Relaxed structures: Zn3V2O8

In Zn3V2O8, a fraction x of the V atoms was replaced by Ta. Every composition used one cell of 26 atoms with 4 of these sites, and the atoms and the lattice relaxed.

Zn6TaV3O16 (Cm), relaxed in PBEsol:
{"group": "Cm", "cell": {"a": 11.657, "b": 6.074, "c": 8.298, "beta": 90.1}, "sites": [["O", "2a", 0.0043, 0.5, 0.254], ["O", "2a", 0.248, 0.5, 0.2242], ["O", "2a", 0.2493, 0, 0.7727], ["O", "2a", 0.2533, 0.5, 0.7317], ["O", "2a", 0.2577, 0, 0.2699], ["O", "2a", 0.4928, 0.5, 0.2352], ["O", "2a", 0.4968, 0, 0.7492], ["O", "2a", 0.4987, 0.5, 0.7518], ["O", "4b", 0.1164, 0.2697, 0.0004], ["O", "4b", 0.1198, 0.2455, 0.5105], ["O", "4b", 0.3811, 0.2284, 0.9978], ["O", "4b", 0.3849, 0.2744, 0.499], ["Ta", "2a", 0.1202, 0, 0.3818], ["V", "2a", 0.1214, 0.5, 0.1172], ["V", "2a", 0.3766, 0, 0.8796], ["V", "2a", 0.3776, 0.5, 0.6206], ["Zn", "2a", 0.0001, 0.5, 0.5031], ["Zn", "2a", 0.4941, 0.5, 0.9919], ["Zn", "4b", 0.1378, 0.2532, 0.7548], ["Zn", "4b", 0.3645, 0.2517, 0.246]]}

Zn6TaV3O16 (Cm), relaxed in r2SCAN:
{"group": "Cm", "cell": {"a": 11.675, "b": 6.084, "c": 8.306, "beta": 90.16}, "sites": [["O", "2a", 0.0047, 0.5, 0.2536], ["O", "2a", 0.248, 0.5, 0.2245], ["O", "2a", 0.2495, 0, 0.7724], ["O", "2a", 0.2533, 0.5, 0.7318], ["O", "2a", 0.258, 0, 0.27], ["O", "2a", 0.4934, 0.5, 0.2358], ["O", "2a", 0.4963, 0, 0.7495], ["O", "2a", 0.4982, 0.5, 0.7517], ["O", "4b", 0.1167, 0.2703, 0.0006], ["O", "4b", 0.1195, 0.2447, 0.5102], ["O", "4b", 0.381, 0.2279, 0.9975], ["O", "4b", 0.3844, 0.2748, 0.4994], ["Ta", "2a", 0.1211, 0, 0.3817], ["V", "2a", 0.1218, 0.5, 0.1173], ["V", "2a", 0.3763, 0, 0.8794], ["V", "2a", 0.3772, 0.5, 0.6206], ["Zn", "2a", 0.0001, 0.5, 0.5032], ["Zn", "2a", 0.494, 0.5, 0.9921], ["Zn", "4b", 0.1377, 0.2531, 0.7546], ["Zn", "4b", 0.3648, 0.2518, 0.2458]]}

Zn6TaV3O16 (Cm), relaxed in r2SCAN+D3(BJ)-ATM:
{"group": "Cm", "cell": {"a": 11.645, "b": 6.063, "c": 8.29, "beta": 90.18}, "sites": [["O", "2a", 0.0044, 0.5, 0.2534], ["O", "2a", 0.2478, 0.5, 0.2256], ["O", "2a", 0.2496, 0, 0.7713], ["O", "2a", 0.2535, 0.5, 0.733], ["O", "2a", 0.2579, 0, 0.2687], ["O", "2a", 0.493, 0.5, 0.236], ["O", "2a", 0.4968, 0, 0.7498], ["O", "2a", 0.4987, 0.5, 0.7514], ["O", "4b", 0.117, 0.2692, 0.001], ["O", "4b", 0.1198, 0.2456, 0.51], ["O", "4b", 0.3807, 0.2288, 0.9972], ["O", "4b", 0.384, 0.2739, 0.4996], ["Ta", "2a", 0.1212, 0, 0.3815], ["V", "2a", 0.1219, 0.5, 0.1174], ["V", "2a", 0.3763, 0, 0.8792], ["V", "2a", 0.377, 0.5, 0.6207], ["Zn", "2a", 0.4942, 0.5, 0.9921], ["Zn", "2a", 0.4999, 0, 0.5033], ["Zn", "4b", 0.1375, 0.2531, 0.7547], ["Zn", "4b", 0.3649, 0.2518, 0.2458]]}

Zn3TaVO8 (Cmc21), relaxed in PBEsol:
{"group": "Cmc2_1", "cell": {"a": 6.111, "b": 11.787, "c": 8.356}, "sites": [["O", "4a", 0, 0.0042, 0.7279], ["O", "4a", 0, 0.2444, 0.7518], ["O", "4a", 0, 0.2456, 0.2397], ["O", "4a", 0, 0.4904, 0.7695], ["O", "8b", 0.2268, 0.1356, 0.4993], ["O", "8b", 0.2442, 0.37, 0.5082], ["Ta", "4a", 0, 0.3728, 0.3805], ["V", "4a", 0, 0.1277, 0.6182], ["Zn", "4a", 0, 0.2449, 0.9953], ["Zn", "8b", 0.2443, 0.114, 0.2511]]}

Zn3TaVO8 (Cmc21), relaxed in r2SCAN:
{"group": "Cmc2_1", "cell": {"a": 6.122, "b": 11.809, "c": 8.362}, "sites": [["O", "4a", 0, 0.0041, 0.7281], ["O", "4a", 0, 0.2437, 0.7516], ["O", "4a", 0, 0.2461, 0.2403], ["O", "4a", 0, 0.4901, 0.7694], ["O", "8b", 0.2265, 0.135, 0.4997], ["O", "8b", 0.2433, 0.3697, 0.5078], ["Ta", "4a", 0, 0.3735, 0.3802], ["V", "4a", 0, 0.1271, 0.6182], ["Zn", "4a", 0, 0.2446, 0.9956], ["Zn", "8b", 0.2443, 0.1143, 0.2508]]}

Zn3TaVO8 (Cmc21), relaxed in r2SCAN+D3(BJ)-ATM:
{"group": "Cmc2_1", "cell": {"a": 6.1, "b": 11.775, "c": 8.349}, "sites": [["O", "4a", 0, 0.0043, 0.7293], ["O", "4a", 0, 0.2442, 0.7513], ["O", "4a", 0, 0.2458, 0.2406], ["O", "4a", 0, 0.4901, 0.7681], ["O", "8b", 0.2274, 0.1347, 0.5], ["O", "8b", 0.2444, 0.3701, 0.5075], ["Ta", "4a", 0, 0.3737, 0.3801], ["V", "4a", 0, 0.127, 0.6184], ["Zn", "4a", 0, 0.2451, 0.9956], ["Zn", "8b", 0.2443, 0.1146, 0.2508]]}

Zn6Ta3VO16 (Cm), relaxed in PBEsol:
{"group": "Cm", "cell": {"a": 11.88, "b": 6.132, "c": 8.437, "beta": 90.5}, "sites": [["O", "2a", 0.0009, 0, 0.7602], ["O", "2a", 0.0092, 0.5, 0.2483], ["O", "2a", 0.2422, 0, 0.773], ["O", "2a", 0.2452, 0.5, 0.7329], ["O", "2a", 0.2473, 0.5, 0.228], ["O", "2a", 0.2577, 0, 0.2625], ["O", "2a", 0.4979, 0.5, 0.2432], ["O", "2a", 0.4997, 0, 0.741], ["O", "4b", 0.115, 0.2734, 0.0005], ["O", "4b", 0.1179, 0.2409, 0.5095], ["O", "4b", 0.3821, 0.2471, 0.0086], ["O", "4b", 0.3836, 0.2562, 0.4884], ["Ta", "2a", 0.1257, 0, 0.3797], ["Ta", "2a", 0.3768, 0.5, 0.6161], ["Ta", "2a", 0.3777, 0, 0.885], ["V", "2a", 0.1239, 0.5, 0.1183], ["Zn", "2a", 0.0003, 0, 0.0027], ["Zn", "2a", 0.0042, 0.5, 0.4932], ["Zn", "4b", 0.1335, 0.253, 0.7545], ["Zn", "4b", 0.3637, 0.2535, 0.2466]]}

Zn6Ta3VO16 (Cm), relaxed in r2SCAN:
{"group": "Cm", "cell": {"a": 11.9, "b": 6.14, "c": 8.448, "beta": 90.5}, "sites": [["O", "2a", 0.0001, 0, 0.7599], ["O", "2a", 0.0098, 0.5, 0.2481], ["O", "2a", 0.2419, 0, 0.7729], ["O", "2a", 0.245, 0.5, 0.7327], ["O", "2a", 0.2474, 0.5, 0.2281], ["O", "2a", 0.258, 0, 0.2626], ["O", "2a", 0.4986, 0.5, 0.2435], ["O", "2a", 0.4989, 0, 0.7416], ["O", "4b", 0.1155, 0.2737, 0.0009], ["O", "4b", 0.1178, 0.2403, 0.5091], ["O", "4b", 0.3823, 0.2463, 0.0084], ["O", "4b", 0.3836, 0.2569, 0.4887], ["Ta", "2a", 0.1263, 0, 0.3796], ["Ta", "2a", 0.3761, 0.5, 0.6161], ["Ta", "2a", 0.3769, 0, 0.8849], ["V", "2a", 0.1244, 0.5, 0.1183], ["Zn", "2a", 0.0001, 0, 0.0027], ["Zn", "2a", 0.0042, 0.5, 0.4934], ["Zn", "4b", 0.133, 0.253, 0.7543], ["Zn", "4b", 0.3641, 0.2535, 0.2465]]}

Zn6Ta3VO16 (Cm), relaxed in r2SCAN+D3(BJ)-ATM:
{"group": "Cm", "cell": {"a": 11.862, "b": 6.119, "c": 8.434, "beta": 90.52}, "sites": [["O", "2a", 0.0004, 0, 0.7595], ["O", "2a", 0.0092, 0.5, 0.2477], ["O", "2a", 0.2419, 0, 0.7717], ["O", "2a", 0.245, 0.5, 0.734], ["O", "2a", 0.2473, 0.5, 0.2294], ["O", "2a", 0.258, 0, 0.2611], ["O", "2a", 0.4983, 0.5, 0.2439], ["O", "2a", 0.4992, 0, 0.7418], ["O", "4b", 0.1158, 0.2728, 0.0012], ["O", "4b", 0.1182, 0.2412, 0.5089], ["O", "4b", 0.3819, 0.2473, 0.008], ["O", "4b", 0.3831, 0.2558, 0.4889], ["Ta", "2a", 0.1266, 0, 0.3795], ["Ta", "2a", 0.3758, 0.5, 0.6161], ["Ta", "2a", 0.3767, 0, 0.8848], ["V", "2a", 0.1245, 0.5, 0.1186], ["Zn", "2a", 0.0003, 0, 0.0027], ["Zn", "2a", 0.0041, 0.5, 0.4934], ["Zn", "4b", 0.1327, 0.2531, 0.7543], ["Zn", "4b", 0.3646, 0.2534, 0.2465]]}

Zn3Ta2O8 (Cmce), relaxed in PBEsol:
{"group": "Cmce", "cell": {"a": 6.155, "b": 11.96, "c": 8.522}, "sites": [["O", "8f", 0, 0.0027, 0.2437], ["O", "8f", 0, 0.243, 0.7667], ["O", "16g", 0.2433, 0.1166, 0.5096], ["Ta", "8f", 0, 0.1256, 0.3836], ["Zn", "4a", 0, 0, 0], ["Zn", "8e", 0.25, 0.1325, 0.75]]}

Zn3Ta2O8 (Cmce), relaxed in r2SCAN:
{"group": "Cmce", "cell": {"a": 6.163, "b": 11.979, "c": 8.534}, "sites": [["O", "8f", 0, 0.0035, 0.2441], ["O", "8f", 0, 0.2427, 0.7668], ["O", "16g", 0.2426, 0.1166, 0.5093], ["Ta", "8f", 0, 0.1264, 0.3837], ["Zn", "4a", 0, 0, 0], ["Zn", "8e", 0.25, 0.132, 0.75]]}

Zn3Ta2O8 (Cmce), relaxed in r2SCAN+D3(BJ)-ATM:
{"group": "Cmce", "cell": {"a": 6.142, "b": 11.941, "c": 8.521}, "sites": [["O", "8f", 0, 0.0032, 0.2445], ["O", "8f", 0, 0.2427, 0.7654], ["O", "16g", 0.2437, 0.117, 0.5091], ["Ta", "8f", 0, 0.1267, 0.3836], ["Zn", "4a", 0, 0, 0], ["Zn", "8e", 0.25, 0.1316, 0.75]]}
